Relaxed structures: WSnSe4

In WSnSe4, every Se atom was replaced by S or Te. Each began in the structure of WSnSe4, and the atoms and the lattice relaxed within its symmetry.

WSnSe4 (Cm), relaxed in rVV10 (doubtful: the result may have an error that comes from the set-up or the analysis):
{"group": "Cm", "cell": {"a": 12.516, "b": 3.549, "c": 6.887, "beta": 100.92}, "sites": [["Se", "2a", 0.1309, 0.5, 0.1719], ["Se", "2a", 0.1399, 0, 0.7664], ["Se", "2a", 0.364, 0.5, 0.6585], ["Se", "2a", 0.367, 0, 0.0913], ["Sn", "2a", 0.0113, 0.5, 0.4958], ["W", "2a", 0.4929, 0.5, 0.9847]]}

WSnS4 (Cm), relaxed in r2SCAN+rVV10 (doubtful: the result may have an error that comes from the set-up or the analysis):
{"group": "Cm", "cell": {"a": 12.159, "b": 3.361, "c": 6.24, "beta": 100.08}, "sites": [["S", "2a", 0.1256, 0.5, 0.9057], ["S", "2a", 0.1288, 0, 0.3455], ["S", "2a", 0.369, 0.5, 0.2519], ["S", "2a", 0.3727, 0, 0.8212], ["Sn", "2a", 0.4968, 0, 0.5004], ["W", "2a", 0.001, 0, 0.0066]]}

WSnTe4 (Cm), relaxed in rVV10 (doubtful: the result may have an error that comes from the set-up or the analysis):
{"group": "Cm", "cell": {"a": 13.337, "b": 3.759, "c": 7.471, "beta": 102.39}, "sites": [["Sn", "2a", 0.0084, 0.5, 0.4837], ["Te", "2a", 0.1346, 0.5, 0.1825], ["Te", "2a", 0.1416, 0, 0.7687], ["Te", "2a", 0.3598, 0.5, 0.6562], ["Te", "2a", 0.3666, 0, 0.0904], ["W", "2a", 0.4951, 0.5, 0.9871]]}

WSnS4 (Cm), held on the lattice of WSnSe4, relaxed in r2SCAN+rVV10 (doubtful: the result may have an error that comes from the set-up or the analysis):
{"group": "Cm", "cell": {"a": 12.698, "b": 3.461, "c": 6.637, "beta": 100.67}, "sites": [["S", "2a", 0.1138, 0.5, 0.165], ["S", "2a", 0.1287, 0, 0.7714], ["S", "2a", 0.3762, 0, 0.0744], ["S", "2a", 0.3802, 0.5, 0.6569], ["Sn", "2a", 0.0171, 0.5, 0.519], ["W", "2a", 0.4901, 0.5, 0.9819]]}

WSnS4 (Cm), held on the lattice of WSnSe4, relaxed in rVV10 (doubtful: the result may have an error that comes from the set-up or the analysis):
{"group": "Cm", "cell": {"a": 12.525, "b": 3.549, "c": 6.886, "beta": 100.92}, "sites": [["S", "2a", 0.1155, 0.5, 0.1477], ["S", "2a", 0.1325, 0, 0.7778], ["S", "2a", 0.3738, 0, 0.0781], ["S", "2a", 0.3751, 0.5, 0.6677], ["Sn", "2a", 0.0233, 0.5, 0.5207], ["W", "2a", 0.4859, 0.5, 0.9768]]}
